Relaxed structures: ZrSnTe4

In ZrSnTe4, one Sn atom in 4 was replaced by Al, In or Bi. All runs used one cell of 24 atoms, in which the atoms and the lattice relaxed.

Al substituting for Sn in ZrSnTe4 (P-3m1), 1 in 4, relaxed in r2SCAN+D3(BJ) (doubtful):
{"group": "P-3m1", "cell": {"a": 8.01, "c": 13.518}, "sites": [["Al", "1b", 0, 0, 0.5], ["Sn", "3f", 0, 0.5, 0.5], ["Te", "2d", "1/3", "2/3", 0.1305], ["Te", "2d", "1/3", "2/3", 0.6329], ["Te", "6i", 0.1592, 0.3184, 0.3726], ["Te", "6i", 0.1666, 0.3331, 0.8696], ["Zr", "1a", 0, 0, 0], ["Zr", "3e", 0, 0.5, 0]]}

Al substituting for Sn in ZrSnTe4 (P-3m1), 1 in 4, relaxed in rVV10:
{"group": "P-3m1", "cell": {"a": 8.138, "c": 13.404}, "sites": [["Al", "1b", 0, 0, 0.5], ["Sn", "3f", 0, 0.5, 0.5], ["Te", "2d", "1/3", "2/3", 0.1333], ["Te", "2d", "1/3", "2/3", 0.6387], ["Te", "6i", 0.1572, 0.3144, 0.368], ["Te", "6i", 0.1665, 0.3331, 0.8674], ["Zr", "1a", 0, 0, 0], ["Zr", "3e", 0, 0.5, 0]]}

In substituting for Sn in ZrSnTe4 (P-3m1), 1 in 4, relaxed in r2SCAN+D3(BJ):
{"group": "P-3m1", "cell": {"a": 8.065, "c": 13.559}, "sites": [["In", "1b", 0, 0, 0.5], ["Sn", "3f", 0, 0.5, 0.5], ["Te", "2d", "1/3", "2/3", 0.1286], ["Te", "2d", "1/3", "2/3", 0.6319], ["Te", "6i", 0.1665, 0.3331, 0.8707], ["Te", "6i", 0.1675, 0.3351, 0.3689], ["Zr", "1a", 0, 0, 0], ["Zr", "3e", 0, 0.5, 0]]}

In substituting for Sn in ZrSnTe4 (P-3m1), 1 in 4, relaxed in rVV10:
{"group": "P-3m1", "cell": {"a": 8.197, "c": 13.405}, "sites": [["In", "1b", 0, 0, 0.5], ["Sn", "3f", 0, 0.5, 0.5], ["Te", "2d", "1/3", "2/3", 0.1313], ["Te", "2d", "1/3", "2/3", 0.6375], ["Te", "6i", 0.1665, 0.333, 0.8681], ["Te", "6i", 0.1666, 0.3332, 0.3632], ["Zr", "1a", 0, 0, 0], ["Zr", "3e", 0, 0.5, 0]]}

Bi substituting for Sn in ZrSnTe4 (P-3m1), 1 in 4, relaxed in r2SCAN+D3(BJ):
{"group": "P-3m1", "cell": {"a": 8.118, "c": 13.586}, "sites": [["Bi", "1b", 0, 0, 0.5], ["Sn", "3f", 0, 0.5, 0.5], ["Te", "2d", "1/3", "2/3", 0.127], ["Te", "2d", "1/3", "2/3", 0.6306], ["Te", "6i", 0.1666, 0.3331, 0.8717], ["Te", "6i", 0.1735, 0.347, 0.3653], ["Zr", "1a", 0, 0, 0], ["Zr", "3e", 0, 0.5, 0]]}

Bi substituting for Sn in ZrSnTe4 (P-3m1), 1 in 4, relaxed in rVV10:
{"group": "P-3m1", "cell": {"a": 8.225, "c": 13.508}, "sites": [["Bi", "1b", 0, 0, 0.5], ["Sn", "3f", 0, 0.5, 0.5], ["Te", "2d", "1/3", "2/3", 0.1289], ["Te", "2d", "1/3", "2/3", 0.6367], ["Te", "6i", 0.1665, 0.3331, 0.8692], ["Te", "6i", 0.1724, 0.3449, 0.359], ["Zr", "1a", 0, 0, 0], ["Zr", "3e", 0, 0.5, 0]]}
